Relaxed structures: BiAsSe

In BiAsSe, every Se atom was replaced by S or Te. Each began in the structure of BiAsSe, and the atoms and the lattice relaxed within its symmetry.

BiAsSe (Pnma), relaxed in r2SCAN (VASP):
{"group": "Pnma", "cell": {"a": 8.203, "b": 3.893, "c": 10.327}, "sites": [["As", "4c", 0.097, 0.25, 0.512], ["Bi", "4c", 0.1311, 0.25, 0.7852], ["Se", "4c", 0.0946, 0.25, 0.1523]]}

BiAsSe (Pnma), relaxed in PBEsol (GPAW):
{"group": "Pnma", "cell": {"a": 7.783, "b": 3.892, "c": 9.931}, "sites": [["As", "4c", 0.1025, 0.25, 0.5132], ["Bi", "4c", 0.1469, 0.25, 0.7981], ["Se", "4c", 0.1028, 0.25, 0.1453]]}

BiAsS (Pnma), relaxed in r2SCAN (VASP):
{"group": "Pnma", "cell": {"a": 8.051, "b": 3.792, "c": 10.074}, "sites": [["As", "4c", 0.0994, 0.25, 0.5141], ["Bi", "4c", 0.1287, 0.25, 0.7957], ["S", "4c", 0.0885, 0.25, 0.1562]]}

BiAsS (Pnma), relaxed in PBEsol (GPAW):
{"group": "Pnma", "cell": {"a": 7.614, "b": 3.797, "c": 9.696}, "sites": [["As", "4c", 0.1048, 0.25, 0.5178], ["Bi", "4c", 0.1404, 0.25, 0.8115], ["S", "4c", 0.0998, 0.25, 0.1498]]}

BiAsTe (Pnma), relaxed in PBEsol (GPAW):
{"group": "Pnma", "cell": {"a": 8.192, "b": 4.04, "c": 10.245}, "sites": [["As", "4c", 0.0975, 0.25, 0.5005], ["Bi", "4c", 0.1775, 0.25, 0.7669], ["Te", "4c", 0.0915, 0.25, 0.1344]]}

BiAsTe (Pnma), held on the lattice of BiAsSe, relaxed in r2SCAN (VASP):
{"group": "Pnma", "cell": {"a": 8.202, "b": 3.893, "c": 10.325}, "sites": [["As", "4c", 0.0977, 0.25, 0.5018], ["Bi", "4c", 0.1803, 0.25, 0.7643], ["Te", "4c", 0.0866, 0.25, 0.1342]]}

BiAsTe (Pnma), held on the lattice of BiAsSe, relaxed in PBEsol (GPAW):
{"group": "Pnma", "cell": {"a": 7.784, "b": 3.892, "c": 9.931}, "sites": [["As", "4c", 0.1028, 0.25, 0.5058], ["Bi", "4c", 0.1887, 0.25, 0.784], ["Te", "4c", 0.0921, 0.25, 0.1269]]}
